Hexagonal Li2V3TeO8 from first principles

The starting structure is Materials Project mp-780808.

Method
VASP relaxed the atoms and the lattice in PBE+U, with PBE PAW potentials (Li_sv, O, V_pv, Te), a 520 eV cutoff, Gaussian smearing of 0.05 eV, U = 3.25 eV on V d and 4×4×2 k-points along the computed cell's own vectors. r2SCAN was run once at that geometry, with no U, from the same starting spins. The spins are collinear and spin–orbit coupling is left out, so no moment has an orbital part. An atom's moment is the part within a sphere round it, so the atoms' moments needn't add up to the cell's. In a test, such moments on V to Ni lay typically 0.2 to 0.4 μB from measured ordered moments. In a test, a search of spin orders like the one below ended with antiparallel spins for three in four known antiferromagnets, and with parallel ones for seven in eight ferromagnets.

Computing times, on virtual CPUs of a shared Intel Xeon server
Method | k-points | Work | Runs | Total CPU time
PBE+U (VASP) | 4×4×2 | 1 cell of 28 atoms, relaxed | 29 | 22 h
r2SCAN (VASP) | 4×4×2 | 1 cell of 28 atoms, fixed geometry | 1 | 32 min
A total includes any relaxation, mostly from another method's geometry, and further runs for band edges, spin states, other properties or references, whose cells and meshes can differ.

The PBE+U formation energy is against the pure elements, each relaxed by the same method but with no U on V. It includes the fitted corrections of Wang et al. (2021) that the Materials Project uses: −0.687 eV for each O and −1.700 eV for each V. In a test on known compounds, such values lay typically 0.05 eV per atom from measured enthalpies, and over 0.18 in one case of ten. It doesn't show whether the crystal is stable against other compounds.

Structure
The crystal is hexagonal (P63mc). Its 28-atom cell in fractional coordinates:
a, b, c = 5.962, 5.962, 10.188 Å; α, β, γ = 90°, 90°, 120°
Li 0.3333 0.6667 0.8967
Li 0 0 0.9916
Li 0 0 0.4916
Li 0.6667 0.3333 0.3967
O 0.1589 0.8411 0.6012
O 0.0241 0.512 0.3312
O 0.3333 0.6667 0.1057
O 0 0 0.3092
O 0 0 0.8092
O 0.1589 0.3179 0.6012
O 0.488 0.9759 0.3312
O 0.488 0.512 0.3312
O 0.3179 0.1589 0.1012
O 0.6821 0.8411 0.6012
O 0.512 0.488 0.8312
O 0.512 0.0241 0.8312
O 0.6667 0.3333 0.6057
O 0.8411 0.6821 0.1012
O 0.9759 0.488 0.8312
O 0.8411 0.1589 0.1012
V 0.1734 0.8266 0.2178
V 0.1734 0.3469 0.2178
V 0.6531 0.8266 0.2178
V 0.3469 0.1734 0.7178
V 0.8266 0.6531 0.7178
V 0.8266 0.1734 0.7178
Te 0.3333 0.6667 0.5002
Te 0.6667 0.3333 0.0002

Spin moments in μB, in the same order of atoms:
PBE+U: 0.00 0.00 0.00 0.00 0.01 −0.05 −0.02 −0.02 0.02 0.01 −0.05 −0.05 −0.01 0.01 0.05 0.05 0.02 −0.01 0.05 −0.01 1.62 1.62 1.62 −1.62 −1.62 −1.62 −0.02 0.02
r2SCAN: 0.00 0.00 0.00 0.00 −0.02 −0.06 −0.06 −0.02 0.01 −0.02 −0.06 −0.06 0.02 −0.02 0.06 0.06 0.06 0.02 0.06 0.02 1.63 1.63 1.63 −1.63 −1.63 −1.63 −0.03 0.03

Results
Property | Method and value
Net spin moment of the 28-atom cell | PBE+U gives 0.00 μB, r2SCAN gives 0.00 μB
Formation energy | PBE+U gives −2.249 eV/atom
Volume | PBE+U gives 11.20 Å³ per atom

In PBE+U the state given has antiparallel spins that cancel, and a gap at the computed k-points. Its spins started with sizes of 3 μB on V. The crystal was first relaxed from a start with parallel spins, and one other pattern of signs was then tried at that geometry. That lay 26 meV per atom of V below the first state, so it was relaxed in its turn and is the one given. The first had parallel spins, with a net moment of 10.00 μB for this cell. An order that wasn't tried may lie lower. The relaxation kept the symmetry of the atoms and their starting spins. Any distortions of under 0.02 Å were then averaged out. The crystal started in the space group P31c and ended in P63mc. That change may belong to this one state at 0 K, and need not be seen in a sample.